Relaxed structures: Pb2ZrTiO6

In Pb2ZrTiO6, every Ti atom was replaced by Sn or Hf. Each began in the structure of Pb2ZrTiO6, and the atoms and the lattice relaxed within its symmetry.

Pb2ZrSnO6 (P4mm), held on the lattice of Pb2ZrTiO6, relaxed in PBEsol (VASP):
{"group": "P4mm", "cell": {"a": 3.994, "c": 8.412}, "sites": [["O", "1b", 0.5, 0.5, 0.477], ["O", "1b", 0.5, 0.5, 0.9845], ["O", "2c", 0, 0.5, 0.2587], ["O", "2c", 0, 0.5, 0.7563], ["Pb", "1a", 0, 0, 0.4404], ["Pb", "1a", 0, 0, 0.9449], ["Sn", "1b", 0.5, 0.5, 0.2194], ["Zr", "1b", 0.5, 0.5, 0.7135]]}
